Relaxed structures: Bi

Shear strain was applied to pure Bi between [1-100] and [0001]. The strain is the decrease of the right angle between them, in hundredths of a radian. Only the atoms relaxed in the strained cells.

Bi (R-3m), relaxed in LDA (VASP):
{"group": "R-3m", "cell": {"a": 4.502, "c": 11.49}, "sites": [["Bi", "6c", 0, 0, 0.2372]]}

Bi (R-3m), +1.5% shear strain between [1-100] and [0001], relaxed in LDA (VASP):
{"group": "C2/m", "cell": {"a": 7.798, "b": 4.502, "c": 4.597, "beta": 123.57}, "sites": [["Bi", "4i", 0.2346, 0, 0.7119]]}

Bi (R-3m), +3% shear strain between [1-100] and [0001], relaxed in LDA (VASP):
{"group": "C2/m", "cell": {"a": 7.799, "b": 4.502, "c": 4.564, "beta": 122.98}, "sites": [["Bi", "4i", 0.2322, 0, 0.7121]]}

Bi (R-3m), +4.5% shear strain between [1-100] and [0001], relaxed in LDA (VASP):
{"group": "C2/m", "cell": {"a": 7.8, "b": 4.502, "c": 4.532, "beta": 122.39}, "sites": [["Bi", "4i", 0.2297, 0, 0.7123]]}
